Relaxed structures: NaNiO2

One point defect at a time was put into NaNiO2: O vacancy; Ni-on-Na antisite; H interstitial. The perfect cell has 36 atoms. Its lattice was held, and the atoms relaxed.

NaNiO2 (C2/m), spin-polarized, relaxed in PBEsol:
{"group": "C2/m", "cell": {"a": 5.355, "b": 2.83, "c": 5.518, "beta": 110.8}, "sites": [["Na", "2d", 0, 0.5, 0.5], ["Ni", "2a", 0, 0, 0], ["O", "4i", 0.2133, 0.5, 0.1934]]}

A neutral O vacancy in NaNiO2 (C2/m), 36-atom cell, spin-polarized, relaxed in PBEsol:
35
Lattice="-0.7124 4.2457 -5.159 0.7124 4.2457 5.159 7.3201 0 -5.1506" pbc="T T T"
O 6.581 1.411 -6.155
O 3.928 2.839 -6.195
O 3.928 5.652 -6.195
O 6.581 7.08 -6.155
O 1.18 4.246 -6.13
Ni 7.305 2.846 -5.158
Ni 4.739 4.246 -5.242
Ni 7.305 5.645 -5.158
Ni 1.916 2.851 -5.102
Ni -0.699 4.246 -5.124
Ni 1.916 5.641 -5.102
O 5.595 2.888 -4.3
O 5.595 5.603 -4.3
O 2.726 4.246 -4.124
Na 6.332 1.447 -2.624
Na 3.654 2.82 -2.58
Na 3.654 5.671 -2.58
Na 6.332 7.044 -2.624
Na 1.059 4.246 -2.522
Na 6.331 4.246 -2.534
O 4.503 4.246 -1.015
O 1.737 2.801 -0.894
O 1.737 5.691 -0.894
Ni 5.354 2.824 -0.028
Ni 2.664 4.246 0.026
Ni 5.354 5.667 -0.028
O 3.464 2.798 1.006
O 0.676 4.246 0.977
O 6.08 4.246 0.982
O 3.464 5.694 1.006
O 0.789 1.309 1.111
O 0.789 7.182 1.111
Na 1.68 2.842 2.567
Na 4.356 4.246 2.592
Na 1.68 5.65 2.567

A neutral Ni-on-Na antisite in NaNiO2 (C2/m), 36-atom cell, spin-polarized, relaxed in PBEsol (doubtful):
{"group": "C2/m", "cell": {"a": 10.416, "b": 8.491, "c": 8.951, "beta": 117.27}, "sites": [["Na", "4g", 0, 0.3333, 0], ["Na", "4i", 0.1666, 0.5, 0.3313], ["Na", "8j", 0.1668, 0.1672, 0.3318], ["Ni", "2a", 0, 0, 0], ["Ni", "2c", 0, 0, 0.5], ["Ni", "4h", 0, 0.3327, 0.5], ["Ni", "4i", 0.1676, 0.5, 0.8332], ["Ni", "8j", 0.1635, 0.1659, 0.8374], ["O", "4i", 0.0197, 0, 0.8038], ["O", "4i", 0.136, 0.5, 0.5799], ["O", "4i", 0.2024, 0.5, 0.0905], ["O", "8j", 0.0314, 0.3351, 0.7581], ["O", "8j", 0.1335, 0.1624, 0.5929], ["O", "8j", 0.1898, 0.1601, 0.0812]]}

A neutral H interstitial in NaNiO2 (C2/m), 36-atom cell, spin-polarized, relaxed in PBEsol:
37
Lattice="-0.7124 4.2457 -5.159 0.7124 4.2457 5.159 7.3201 0 -5.1506" pbc="T T T"
Na 2.956 4.246 -7.727
O 6.814 4.244 -6.341
O 6.579 1.411 -6.152
O 6.579 7.081 -6.152
O 3.861 2.836 -6.137
O 1.202 4.246 -6.138
O 3.862 5.655 -6.138
H 5.838 4.248 -6.032
Ni 4.659 1.423 -5.16
Ni 4.659 7.069 -5.16
Ni 1.97 2.831 -5.14
Ni -0.701 4.246 -5.149
Ni 4.505 4.246 -5.062
Ni 1.97 5.66 -5.14
O 5.428 2.867 -4.194
O 5.429 5.625 -4.194
O 2.635 4.246 -4.085
Na 1.006 1.419 -2.573
Na 6.334 1.462 -2.625
Na 3.676 2.83 -2.569
Na 1.057 4.246 -2.621
Na 6.373 4.246 -2.59
Na 3.677 5.662 -2.569
Na 6.334 7.029 -2.624
Na 1.006 7.072 -2.572
O 1.947 2.827 -0.988
O 4.61 4.246 -0.993
O 1.946 5.665 -0.988
Ni 0.079 2.808 -0.012
Ni 2.712 4.246 0.007
Ni 0.079 5.683 -0.012
O 0.762 1.406 1.024
O 3.467 2.828 1.009
O 0.816 4.245 0.993
O 6.134 4.246 1.001
O 3.466 5.663 1.009
O 0.762 7.086 1.024
